Relaxed structures: ScRuSi

In ScRuSi, one Si atom in 9 (9-fold site) was replaced by Ga, Sn or Bi. All runs used one cell of 27 atoms, in which the atoms and the lattice relaxed.

ScRuSi (P-62m), relaxed in HSE03:
{"group": "P-62m", "cell": {"a": 6.893, "c": 3.33}, "sites": [["Ru", "3g", 0, 0.251, 0.5], ["Sc", "3f", 0, 0.5999, 0], ["Si", "1a", 0, 0, 0], ["Si", "2d", "1/3", "2/3", 0.5]]}

ScRuSi (P-62m), relaxed in HSE06:
{"group": "P-62m", "cell": {"a": 6.892, "c": 3.324}, "sites": [["Ru", "3g", 0, 0.251, 0.5], ["Sc", "3f", 0, 0.5999, 0], ["Si", "1a", 0, 0, 0], ["Si", "2d", "1/3", "2/3", 0.5]]}

Ga substituting for Si (9-fold site) in ScRuSi (P-62m), 1 in 9, relaxed in r2SCAN:
{"group": "R3", "cell": {"a": 11.996, "c": 10.037}, "sites": [["Ga", "3a", 0, 0, 0.4994], ["Ru", "9b", 0.079, 0.5796, 0.1663], ["Ru", "9b", 0.0835, 0.5812, 0.4996], ["Ru", "9b", 0.0838, 0.8344, 0.1674], ["Sc", "9b", 0.1974, 0.0657, 0.9999], ["Sc", "9b", 0.1991, 0.464, 0.0013], ["Sc", "9b", 0.1996, 0.4645, 0.332], ["Si", "3a", 0, 0, 0.1743], ["Si", "3a", 0, 0, 0.8263], ["Si", "9b", 0.0006, 0.3326, 0.8333], ["Si", "9b", 0.0016, 0.6672, 0.6667]]}

Ga substituting for Si (9-fold site) in ScRuSi (P-62m), 1 in 9, relaxed in PBEsol:
{"group": "R3", "cell": {"a": 11.915, "c": 9.972}, "sites": [["Ga", "3a", 0, 0, 0.1664], ["Ru", "9b", 0.0794, 0.5793, 0.833], ["Ru", "9b", 0.084, 0.581, 0.1662], ["Ru", "9b", 0.084, 0.8351, 0.8341], ["Sc", "9b", 0.1975, 0.0653, 0.6665], ["Sc", "9b", 0.1988, 0.4644, 0.6678], ["Sc", "9b", 0.1991, 0.4645, 0.999], ["Si", "3a", 0, 0, 0.4941], ["Si", "3a", 0, 0, 0.8396], ["Si", "9b", 0.0004, 0.3344, 0.1667], ["Si", "9b", 0.0015, 0.6671, 0.3334]]}

Ga substituting for Si (9-fold site) in ScRuSi (P-62m), 1 in 9, relaxed in HSE03:
{"group": "R3", "cell": {"a": 11.998, "c": 9.957}, "sites": [["Ga", "3a", 0, 0, 0.1655], ["Ru", "9b", 0.0787, 0.5797, 0.8329], ["Ru", "9b", 0.0831, 0.5812, 0.1665], ["Ru", "9b", 0.0835, 0.5829, 0.5006], ["Sc", "9b", 0.1969, 0.0662, 0.6667], ["Sc", "9b", 0.1995, 0.4635, 0.6681], ["Sc", "9b", 0.2001, 0.4643, 0.9985], ["Si", "3a", 0, 0, 0.491], ["Si", "3a", 0, 0, 0.8435], ["Si", "9b", 0.0006, 0.3325, 0.5], ["Si", "9b", 0.0016, 0.6674, 0.3334]]}

Ga substituting for Si (9-fold site) in ScRuSi (P-62m), 1 in 9, relaxed in HSE06:
{"group": "R3", "cell": {"a": 11.998, "c": 9.94}, "sites": [["Ga", "3a", 0, 0, 0.4985], ["Ru", "9b", 0.0787, 0.5797, 0.1663], ["Ru", "9b", 0.083, 0.5812, 0.4999], ["Ru", "9b", 0.0835, 0.5829, 0.8339], ["Sc", "9b", 0.1968, 0.0663, 0.0001], ["Sc", "9b", 0.1996, 0.4634, 0.0015], ["Sc", "9b", 0.2002, 0.4644, 0.3317], ["Si", "3a", 0, 0, 0.1777], ["Si", "3a", 0, 0, 0.8237], ["Si", "9b", 0.0006, 0.3324, 0.8333], ["Si", "9b", 0.0016, 0.6674, 0.6667]]}

Sn substituting for Si (9-fold site) in ScRuSi (P-62m), 1 in 9, relaxed in r2SCAN:
{"group": "R3", "cell": {"a": 12.047, "c": 10.112}, "sites": [["Ru", "9b", 0.0758, 0.5792, 0.8327], ["Ru", "9b", 0.0826, 0.8333, 0.8345], ["Ru", "9b", 0.0835, 0.5817, 0.1662], ["Sc", "9b", 0.1951, 0.4575, 0.6627], ["Sc", "9b", 0.196, 0.4594, 0.0034], ["Sc", "9b", 0.1974, 0.0639, 0.667], ["Si", "3a", 0, 0, 0.4947], ["Si", "3a", 0, 0, 0.8404], ["Si", "9b", 0.0004, 0.3344, 0.8334], ["Si", "9b", 0.003, 0.6679, 0.3335], ["Sn", "3a", 0, 0, 0.1646]]}

Sn substituting for Si (9-fold site) in ScRuSi (P-62m), 1 in 9, relaxed in PBEsol:
{"group": "R3", "cell": {"a": 11.963, "c": 10.049}, "sites": [["Ru", "9b", 0.076, 0.5788, 0.166], ["Ru", "9b", 0.0829, 0.8341, 0.1681], ["Ru", "9b", 0.084, 0.5815, 0.4994], ["Sc", "9b", 0.1949, 0.4579, 0.996], ["Sc", "9b", 0.1958, 0.4596, 0.3368], ["Sc", "9b", 0.1977, 0.0636, 0.0003], ["Si", "3a", 0, 0, 0.1724], ["Si", "3a", 0, 0, 0.8291], ["Si", "9b", 0.0005, 0.3328, 0.5], ["Si", "9b", 0.003, 0.6677, 0.6668], ["Sn", "3a", 0, 0, 0.4982]]}

Sn substituting for Si (9-fold site) in ScRuSi (P-62m), 1 in 9, relaxed in HSE03:
{"group": "R3", "cell": {"a": 12.052, "c": 10.021}, "sites": [["Ru", "9b", 0.0761, 0.5797, 0.166], ["Ru", "9b", 0.0825, 0.8331, 0.1678], ["Ru", "9b", 0.0834, 0.582, 0.4996], ["Sc", "9b", 0.1948, 0.4565, 0.9965], ["Sc", "9b", 0.196, 0.4589, 0.3362], ["Sc", "9b", 0.1974, 0.0644, 0.0005], ["Si", "3a", 0, 0, 0.176], ["Si", "3a", 0, 0, 0.8267], ["Si", "9b", 0.0009, 0.3334, 0.5], ["Si", "9b", 0.0029, 0.6679, 0.6668], ["Sn", "3a", 0, 0, 0.4971]]}

Sn substituting for Si (9-fold site) in ScRuSi (P-62m), 1 in 9, relaxed in HSE06:
{"group": "R3", "cell": {"a": 12.052, "c": 10.003}, "sites": [["Ru", "9b", 0.0762, 0.5798, 0.166], ["Ru", "9b", 0.0824, 0.8331, 0.1678], ["Ru", "9b", 0.0834, 0.5821, 0.4997], ["Sc", "9b", 0.1945, 0.456, 0.9966], ["Sc", "9b", 0.196, 0.4589, 0.336], ["Sc", "9b", 0.1974, 0.0643, 0.0006], ["Si", "3a", 0, 0, 0.1774], ["Si", "3a", 0, 0, 0.8261], ["Si", "9b", 0.0011, 0.3335, 0.5], ["Si", "9b", 0.0029, 0.668, 0.6668], ["Sn", "3a", 0, 0, 0.4963]]}

Bi substituting for Si (9-fold site) in ScRuSi (P-62m), 1 in 9, relaxed in r2SCAN:
{"group": "R3", "cell": {"a": 11.996, "c": 10.312}, "sites": [["Bi", "3a", 0, 0, 0.499], ["Ru", "9b", 0.0727, 0.5789, 0.1662], ["Ru", "9b", 0.082, 0.8321, 0.1675], ["Ru", "9b", 0.0829, 0.5818, 0.4998], ["Sc", "9b", 0.1947, 0.4583, 0.9921], ["Sc", "9b", 0.1952, 0.4594, 0.3409], ["Sc", "9b", 0.1977, 0.4668, 0.6668], ["Si", "3a", 0, 0, 0.1642], ["Si", "3a", 0, 0, 0.8365], ["Si", "9b", 0.0026, 0.6675, 0.6668], ["Si", "9b", 0.003, 0.3358, 0.1667]]}

Bi substituting for Si (9-fold site) in ScRuSi (P-62m), 1 in 9, relaxed in PBEsol:
{"group": "R3", "cell": {"a": 11.914, "c": 10.242}, "sites": [["Bi", "3a", 0, 0, 0.4991], ["Ru", "9b", 0.073, 0.5786, 0.1662], ["Ru", "9b", 0.0823, 0.8328, 0.1677], ["Ru", "9b", 0.0834, 0.5816, 0.4996], ["Sc", "9b", 0.1944, 0.4586, 0.9922], ["Sc", "9b", 0.195, 0.4597, 0.3408], ["Sc", "9b", 0.1973, 0.4668, 0.6668], ["Si", "3a", 0, 0, 0.1637], ["Si", "3a", 0, 0, 0.837], ["Si", "9b", 0.0027, 0.6673, 0.6668], ["Si", "9b", 0.003, 0.3357, 0.1667]]}

Bi substituting for Si (9-fold site) in ScRuSi (P-62m), 1 in 9, relaxed in HSE03:
{"group": "R3", "cell": {"a": 12.053, "c": 10.08}, "sites": [["Bi", "3a", 0, 0, 0.499], ["Ru", "9b", 0.0743, 0.5794, 0.1664], ["Ru", "9b", 0.0823, 0.8323, 0.1673], ["Ru", "9b", 0.083, 0.5822, 0.4997], ["Sc", "9b", 0.1943, 0.4574, 0.9929], ["Sc", "9b", 0.1948, 0.4585, 0.3401], ["Sc", "9b", 0.198, 0.4666, 0.6668], ["Si", "3a", 0, 0, 0.165], ["Si", "3a", 0, 0, 0.8357], ["Si", "9b", 0.0023, 0.6673, 0.6668], ["Si", "9b", 0.0023, 0.3353, 0.1667]]}

Bi substituting for Si (9-fold site) in ScRuSi (P-62m), 1 in 9, relaxed in HSE06:
{"group": "R3", "cell": {"a": 12.055, "c": 10.052}, "sites": [["Bi", "3a", 0, 0, 0.1657], ["Ru", "9b", 0.0745, 0.5796, 0.8331], ["Ru", "9b", 0.0824, 0.8324, 0.834], ["Ru", "9b", 0.083, 0.5822, 0.1664], ["Sc", "9b", 0.1943, 0.4575, 0.6597], ["Sc", "9b", 0.1947, 0.4585, 0.0066], ["Sc", "9b", 0.1979, 0.4665, 0.3335], ["Si", "3a", 0, 0, 0.5025], ["Si", "3a", 0, 0, 0.8314], ["Si", "9b", 0.0022, 0.6672, 0.3335], ["Si", "9b", 0.0022, 0.3353, 0.8334]]}
